Relaxed structures: ZnGa2S4

The crystal structure of ZnGa2S4 was changed from I-4 to R3m, R-3m or I-42m. The composition was held, and the atoms and the lattice relaxed within each structure's symmetry.

ZnGa2S4 (I-4), relaxed in r2SCAN+D3(BJ) (VASP):
{"group": "I-4", "cell": {"a": 5.269, "c": 10.328}, "sites": [["Ga", "2a", 0, 0, 0], ["Ga", "2d", 0, 0.5, 0.75], ["S", "8g", 0.2385, 0.7533, 0.6188], ["Zn", "2c", 0, 0.5, 0.25]]}

ZnGa2S4 (I-4), relaxed in rev-vdW-DF2 (VASP):
{"group": "I-4", "cell": {"a": 5.293, "c": 10.398}, "sites": [["Ga", "2a", 0, 0, 0], ["Ga", "2d", 0, 0.5, 0.75], ["S", "8g", 0.2354, 0.7566, 0.6174], ["Zn", "2c", 0, 0.5, 0.25]]}

ZnGa2S4 (R3m), relaxed in r2SCAN+D3(BJ) (VASP):
{"group": "R3m", "cell": {"a": 3.668, "c": 35.588}, "sites": [["Ga", "3a", 0, 0, 0.7685], ["Ga", "3a", 0, 0, 0.9986], ["S", "3a", 0, 0, 0.1279], ["S", "3a", 0, 0, 0.2995], ["S", "3a", 0, 0, 0.7054], ["S", "3a", 0, 0, 0.8757], ["Zn", "3a", 0, 0, 0.2284]]}

ZnGa2S4 (R3m), relaxed in rev-vdW-DF2 (VASP):
{"group": "R3m", "cell": {"a": 3.693, "c": 35.902}, "sites": [["Ga", "3a", 0, 0, 0.0013], ["Ga", "3a", 0, 0, 0.2317], ["S", "3a", 0, 0, 0.1249], ["S", "3a", 0, 0, 0.2948], ["S", "3a", 0, 0, 0.7007], ["S", "3a", 0, 0, 0.8715], ["Zn", "3a", 0, 0, 0.7711]]}

ZnGa2S4 (R-3m), relaxed in r2SCAN+D3(BJ) (VASP):
{"group": "R-3m", "cell": {"a": 3.657, "c": 36.282}, "sites": [["Ga", "6c", 0, 0, 0.2376], ["S", "6c", 0, 0, 0.1234], ["S", "6c", 0, 0, 0.2978], ["Zn", "3a", 0, 0, 0]]}

ZnGa2S4 (R-3m), relaxed in rev-vdW-DF2 (VASP):
{"group": "R-3m", "cell": {"a": 3.687, "c": 36.463}, "sites": [["Ga", "6c", 0, 0, 0.2375], ["S", "6c", 0, 0, 0.124], ["S", "6c", 0, 0, 0.298], ["Zn", "3a", 0, 0, 0]]}

ZnGa2S4 (I-42m), relaxed in r2SCAN+D3(BJ) (VASP):
{"group": "I-42m", "cell": {"a": 5.16, "c": 10.692}, "sites": [["Ga", "4d", 0, 0.5, 0.25], ["S", "8i", 0.2367, 0.2367, 0.8783], ["Zn", "2b", 0, 0, 0.5]]}

ZnGa2S4 (I-42m), relaxed in rev-vdW-DF2 (VASP):
{"group": "I-42m", "cell": {"a": 5.193, "c": 10.727}, "sites": [["Ga", "4d", 0, 0.5, 0.25], ["S", "8i", 0.2336, 0.2336, 0.8798], ["Zn", "2b", 0, 0, 0.5]]}
